Relaxed structures: Sb2SeTe2

The amount of I in Sb2SeTe2 was varied, by putting it in place of one Te atom (site 4 of 4) in cells of 40, 20 and 10 atoms. In each cell the atoms and the lattice relaxed.

Sb2SeTe2 (Cm), relaxed in PBE+D3(BJ) (VASP):
{"group": "Cm", "cell": {"a": 19.891, "b": 4.186, "c": 7.224, "beta": 96.83}, "sites": [["Sb", "2a", 0.0942, 0.5, 0.188], ["Sb", "2a", 0.0953, 0, 0.7057], ["Sb", "2a", 0.4002, 0.5, 0.3019], ["Sb", "2a", 0.4055, 0, 0.8059], ["Se", "2a", 0.3294, 0.5, 0.6129], ["Se", "2a", 0.4965, 0.5, 0], ["Te", "2a", 0.1806, 0, 0.3944], ["Te", "2a", 0.1871, 0.5, 0.8887], ["Te", "2a", 0.3116, 0, 0.1052], ["Te", "2a", 0.4995, 0, 0.4974]]}

I substituting for Te (site 4 of 4) in Sb2SeTe2 (Cm), 6.25% I, relaxed in PBE+D3(BJ) (VASP):
40
Lattice="0.8489 8.4058 -7.2275 0.8232 -8.4024 -7.2264 -9.1161 -2.1145 -7.1888" pbc="T T T"
Sb -6.033 -2.16 -16.494
Sb -6.025 2.136 -16.489
Te -4.479 -4.248 -15.227
Te -4.427 -0.018 -15.211
Se 1.605 -0.003 -14.459
Te -2.174 -2.123 -13.673
Te -2.202 2.113 -13.703
Sb -6.436 -8.421 -13.128
Sb -6.604 -4.212 -13.065
Sb -6.551 -0.018 -13.066
Sb -6.587 4.177 -13.068
Sb -0.535 -4.184 -12.251
Sb -0.69 -0.035 -12.314
Te -5.006 -6.303 -11.592
Te -5.052 -2.124 -11.579
Te -5.044 2.083 -11.583
Te -4.988 6.265 -11.588
Te 1.235 -2.061 -10.862
I 1.255 2.105 -10.874
Se -2.213 -8.392 -10.011
Se -2.207 -4.198 -10.011
Se -2.25 0.005 -9.999
Se -2.242 4.214 -9.999
Sb -7.021 -2.123 -9.332
Sb -7.024 2.105 -9.343
Sb -0.889 -6.304 -8.625
Sb -0.844 -2.117 -8.612
Sb -0.976 2.098 -8.569
Sb -0.835 6.319 -8.608
Te -5.303 -0.004 -8.064
Te -5.309 -4.183 -8.004
Se 0.765 -4.188 -7.235
Se 0.773 -0.011 -7.221
Se 0.786 4.217 -7.226
Te -3.004 -2.067 -6.456
Te -2.979 2.094 -6.424
Sb -1.53 -4.149 -5.08
Sb -1.352 -0.011 -5.019
Te 0.403 -2.138 -3.624
Te 0.41 2.101 -3.635

I substituting for Te (site 4 of 4) in Sb2SeTe2 (Cm), 12.5% I, relaxed in PBE+D3(BJ) (VASP):
20
Lattice="-0.7699 -4.1187 7.268 0.8333 -4.2652 -7.346 9.9259 2.0207 0.0288" pbc="T T T"
Sb 8.454 -2.261 -5.131
Te 4.086 -4.268 -4.477
Se 6.898 -2.19 -2.811
Sb 2.194 -4.278 -2.153
Sb 8.281 -4.265 -1.437
Sb 8.159 -0.066 -1.343
Te 3.9 -6.31 -0.899
Te 3.798 -2.133 -0.846
Se 9.922 -6.37 -0.041
Se 9.89 -2.167 0
Te 6.167 -4.235 0.743
Te 6.085 -0.057 0.775
Sb 1.871 -6.288 1.252
Sb 1.7 -2.09 1.332
Sb 7.673 -2.091 2.174
Te 3.286 -4.167 2.821
I 9.57 -4.231 3.591
Te 9.529 -0.04 3.64
Se 6.087 -2.097 4.496
Sb 1.422 -4.105 5.148

I substituting for Te (site 4 of 4) in Sb2SeTe2 (Cm), 25% I, relaxed in PBE+D3(BJ) (VASP):
10
Lattice="0 4.13 0 -0.7511 0 7.6134 9.7966 -2.065 0.0689" pbc="T T T"
Se 9.748 2.065 0.078
Te 5.999 0 0.828
Sb 1.771 2.065 1.414
Sb 7.485 2.065 2.252
Te 3.229 0 3.005
I 9.422 0 3.841
Se 6.016 2.065 4.759
Sb 1.415 0 5.502
Sb 7.279 0 6.215
Te 3.035 2.065 6.781
